Crystal record: In5AlN4As2 (P3m1)

In5AlN4As2 was derived from In5AlN4P2 (P3m1; itself made from InN by substitution) by replacing P by As.

Method
The geometry is from r2SCAN (VASP, 520 eV cutoff) under symmetry constraints. Single-point runs followed with the hybrid HSE06 (VASP). Values from PBEsol (VASP) and the machine-learned potential PET-OMAD-S follow a separate relaxation.

Computing times, on virtual CPUs of a shared Intel Xeon server
Method | k-points | One run
r2SCAN (VASP) | 10×10×2 | not given
r2SCAN (GPAW) | 10×10×2 | 17 min on 8 CPUs
PBEsol (VASP) | 10×10×2 | not given
OFR2 (VASP) | 10×10×2 | not given
HSE06 (VASP) | 10×10×2 | not given
PET-OMAD-S | n/a | under 1 s on 1 CPU
One run is the wall time to compute the 12-atom cell from scratch, at fixed geometry with those k-points, plus any analysis of its bands, orbitals and charges, which differs between methods. HSE06 (VASP) takes its exact exchange from every second k-point along each axis.

HSE06 tends to make a metal's bands too wide and its moments too large, so a GGA is often nearer to measurement. The density of states is a broadened average over interpolated bands, and can be 20% or more from the value at the Fermi level itself.

Structure
Trigonal, P3m1 (No. 156), with a = 3.681 Å, c = 18.735 Å
N 1c (2/3, 1/3, 0.2648), 1b (1/3, 2/3, 0.1161), 1c (2/3, 1/3, 0.6281), 1c (2/3, 1/3, 0.9930)
Al 1b (1/3, 2/3, 0.0171)
As 1b (1/3, 2/3, 0.4400), 1b (1/3, 2/3, 0.8041)
In 1c (2/3, 1/3, 0.1483), 1c (2/3, 1/3, 0.5126), 1b (1/3, 2/3, 0.2976), 1c (2/3, 1/3, 0.8764), 1b (1/3, 2/3, 0.6620)

Stability
At 0 K, PET-OMAD-S finds a vibration that is very soft or unstable.

Properties
Property | r2SCAN | HSE06 | PBEsol | PET-OMAD-S
Formation energy (eV/atom) | −0.134 | n/a | −0.033 | −0.030
Volume per atom (Å³) | 18.32 | n/a | 18.12 | 18.09
Bulk modulus (GPa) | n/a | n/a | n/a | 92
Density of states within 0.4 eV of E_F (states/eV per atom) | 0.13 | 0.09 | 0.18 | n/a

It has no band gap in r2SCAN. It has none in HSE06 either.